Relaxed structures: Sc2Au2CuZnAl2

In Sc2Au2CuZnAl2, every Sc atom was replaced by Ti or Hf. Each began in the structure of Sc2Au2CuZnAl2, and the atoms and the lattice relaxed within its symmetry.

Sc2Au2CuZnAl2 (P-4m2), relaxed in PBEsol (our DFT code) (doubtful: the k-mesh, or the interpolation on it, may be too coarse):
{"group": "P-4m2", "cell": {"a": 4.488, "c": 6.433}, "sites": [["Al", "2g", 0, 0.5, 0.7582], ["Au", "1b", 0.5, 0.5, 0], ["Au", "1d", 0, 0, 0.5], ["Cu", "1a", 0, 0, 0], ["Sc", "2g", 0, 0.5, 0.2478], ["Zn", "1c", 0.5, 0.5, 0.5]]}

Sc2Au2CuZnAl2 (P-4m2), relaxed in GAM (VASP) (doubtful: the k-mesh, or the interpolation on it, may be too coarse):
{"group": "P-4m2", "cell": {"a": 4.574, "c": 6.536}, "sites": [["Al", "2g", 0, 0.5, 0.7561], ["Au", "1b", 0.5, 0.5, 0], ["Au", "1d", 0, 0, 0.5], ["Cu", "1a", 0, 0, 0], ["Sc", "2g", 0, 0.5, 0.247], ["Zn", "1c", 0.5, 0.5, 0.5]]}

Sc2Au2CuZnAl2 (P-4m2), relaxed in HSE06 (our DFT code) (doubtful: the k-mesh, or the interpolation on it, may be too coarse):
{"group": "P-4m2", "cell": {"a": 4.556, "c": 6.415}, "sites": [["Al", "2g", 0, 0.5, 0.7579], ["Au", "1b", 0.5, 0.5, 0], ["Au", "1d", 0, 0, 0.5], ["Cu", "1a", 0, 0, 0], ["Sc", "2g", 0, 0.5, 0.2474], ["Zn", "1c", 0.5, 0.5, 0.5]]}

Sc2Au2CuZnAl2 (P-4m2), relaxed in HSE12 (our DFT code) (doubtful: the k-mesh, or the interpolation on it, may be too coarse):
{"group": "P-4m2", "cell": {"a": 4.554, "c": 6.407}, "sites": [["Al", "2g", 0, 0.5, 0.7577], ["Au", "1b", 0.5, 0.5, 0], ["Au", "1d", 0, 0, 0.5], ["Cu", "1a", 0, 0, 0], ["Sc", "2g", 0, 0.5, 0.2474], ["Zn", "1c", 0.5, 0.5, 0.5]]}

Ti2Au2CuZnAl2 (P-4m2), relaxed in PBEsol (our DFT code):
{"group": "P-4m2", "cell": {"a": 4.409, "c": 6.246}, "sites": [["Al", "2g", 0, 0.5, 0.7583], ["Au", "1b", 0.5, 0.5, 0], ["Au", "1d", 0, 0, 0.5], ["Cu", "1a", 0, 0, 0], ["Ti", "2g", 0, 0.5, 0.2482], ["Zn", "1c", 0.5, 0.5, 0.5]]}

Ti2Au2CuZnAl2 (P-4m2), relaxed in GAM (VASP):
{"group": "P-4m2", "cell": {"a": 4.474, "c": 6.375}, "sites": [["Al", "2g", 0, 0.5, 0.7566], ["Au", "1b", 0.5, 0.5, 0], ["Au", "1d", 0, 0, 0.5], ["Cu", "1a", 0, 0, 0], ["Ti", "2g", 0, 0.5, 0.2472], ["Zn", "1c", 0.5, 0.5, 0.5]]}

Ti2Au2CuZnAl2 (P-4m2), relaxed in HSE06 (our DFT code) (doubtful: differences from other cells or methods may come from unequal k-meshes, smearings or other settings):
{"group": "P-4m2", "cell": {"a": 4.431, "c": 6.308}, "sites": [["Al", "2g", 0, 0.5, 0.7585], ["Au", "1b", 0.5, 0.5, 0], ["Au", "1d", 0, 0, 0.5], ["Cu", "1a", 0, 0, 0], ["Ti", "2g", 0, 0.5, 0.2471], ["Zn", "1c", 0.5, 0.5, 0.5]]}

Ti2Au2CuZnAl2 (P-4m2), relaxed in HSE12 (our DFT code) (doubtful: differences from other cells or methods may come from unequal k-meshes, smearings or other settings):
{"group": "P-4m2", "cell": {"a": 4.426, "c": 6.302}, "sites": [["Al", "2g", 0, 0.5, 0.7584], ["Au", "1b", 0.5, 0.5, 0], ["Au", "1d", 0, 0, 0.5], ["Cu", "1a", 0, 0, 0], ["Ti", "2g", 0, 0.5, 0.2468], ["Zn", "1c", 0.5, 0.5, 0.5]]}

Hf2Au2CuZnAl2 (P-4m2), relaxed in PBEsol (our DFT code) (doubtful: the k-mesh, or the interpolation on it, may be too coarse):
{"group": "P-4m2", "cell": {"a": 4.55, "c": 6.362}, "sites": [["Al", "2g", 0, 0.5, 0.7576], ["Au", "1b", 0.5, 0.5, 0], ["Au", "1d", 0, 0, 0.5], ["Cu", "1a", 0, 0, 0], ["Hf", "2g", 0, 0.5, 0.248], ["Zn", "1c", 0.5, 0.5, 0.5]]}

Hf2Au2CuZnAl2 (P-4m2), relaxed in GAM (VASP) (doubtful: the k-mesh, or the interpolation on it, may be too coarse):
{"group": "P-4m2", "cell": {"a": 4.598, "c": 6.504}, "sites": [["Al", "2g", 0, 0.5, 0.7556], ["Au", "1b", 0.5, 0.5, 0], ["Au", "1d", 0, 0, 0.5], ["Cu", "1a", 0, 0, 0], ["Hf", "2g", 0, 0.5, 0.2467], ["Zn", "1c", 0.5, 0.5, 0.5]]}

Hf2Au2CuZnAl2 (P-4m2), relaxed in HSE06 (our DFT code) (doubtful: the k-mesh, or the interpolation on it, may be too coarse):
{"group": "P-4m2", "cell": {"a": 4.569, "c": 6.465}, "sites": [["Al", "2g", 0, 0.5, 0.7577], ["Au", "1b", 0.5, 0.5, 0], ["Au", "1d", 0, 0, 0.5], ["Cu", "1a", 0, 0, 0], ["Hf", "2g", 0, 0.5, 0.2472], ["Zn", "1c", 0.5, 0.5, 0.5]]}

Hf2Au2CuZnAl2 (P-4m2), relaxed in HSE12 (our DFT code) (doubtful: the k-mesh, or the interpolation on it, may be too coarse):
{"group": "P-4m2", "cell": {"a": 4.566, "c": 6.461}, "sites": [["Al", "2g", 0, 0.5, 0.7576], ["Au", "1b", 0.5, 0.5, 0], ["Au", "1d", 0, 0, 0.5], ["Cu", "1a", 0, 0, 0], ["Hf", "2g", 0, 0.5, 0.2472], ["Zn", "1c", 0.5, 0.5, 0.5]]}

Ti2Au2CuZnAl2 (P-4m2), held on the lattice of Sc2Au2CuZnAl2, relaxed in r2SCAN (our DFT code):
{"group": "P-4m2", "cell": {"a": 4.513, "c": 6.468}, "sites": [["Al", "2g", 0, 0.5, 0.7594], ["Au", "1b", 0.5, 0.5, 0], ["Au", "1d", 0, 0, 0.5], ["Cu", "1a", 0, 0, 0], ["Ti", "2g", 0, 0.5, 0.2471], ["Zn", "1c", 0.5, 0.5, 0.5]]}

Ti2Au2CuZnAl2 (P-4m2), held on the lattice of Sc2Au2CuZnAl2, relaxed in PBEsol (our DFT code):
{"group": "P-4m2", "cell": {"a": 4.488, "c": 6.433}, "sites": [["Al", "2g", 0, 0.5, 0.7598], ["Au", "1b", 0.5, 0.5, 0], ["Au", "1d", 0, 0, 0.5], ["Cu", "1a", 0, 0, 0], ["Ti", "2g", 0, 0.5, 0.2476], ["Zn", "1c", 0.5, 0.5, 0.5]]}

Ti2Au2CuZnAl2 (P-4m2), held on the lattice of Sc2Au2CuZnAl2, relaxed in GAM (VASP):
{"group": "P-4m2", "cell": {"a": 4.574, "c": 6.536}, "sites": [["Al", "2g", 0, 0.5, 0.7576], ["Au", "1b", 0.5, 0.5, 0], ["Au", "1d", 0, 0, 0.5], ["Cu", "1a", 0, 0, 0], ["Ti", "2g", 0, 0.5, 0.2465], ["Zn", "1c", 0.5, 0.5, 0.5]]}

Ti2Au2CuZnAl2 (P-4m2), held on the lattice of Sc2Au2CuZnAl2, relaxed in HSE06 (our DFT code) (doubtful: differences from other cells or methods may come from unequal k-meshes, smearings or other settings):
{"group": "P-4m2", "cell": {"a": 4.555, "c": 6.419}, "sites": [["Al", "2g", 0, 0.5, 0.76], ["Au", "1b", 0.5, 0.5, 0], ["Au", "1d", 0, 0, 0.5], ["Cu", "1a", 0, 0, 0], ["Ti", "2g", 0, 0.5, 0.2469], ["Zn", "1c", 0.5, 0.5, 0.5]]}

Ti2Au2CuZnAl2 (P-4m2), held on the lattice of Sc2Au2CuZnAl2, relaxed in HSE12 (our DFT code) (doubtful: differences from other cells or methods may come from unequal k-meshes, smearings or other settings):
{"group": "P-4m2", "cell": {"a": 4.553, "c": 6.411}, "sites": [["Al", "2g", 0, 0.5, 0.7598], ["Au", "1b", 0.5, 0.5, 0], ["Au", "1d", 0, 0, 0.5], ["Cu", "1a", 0, 0, 0], ["Ti", "2g", 0, 0.5, 0.2467], ["Zn", "1c", 0.5, 0.5, 0.5]]}
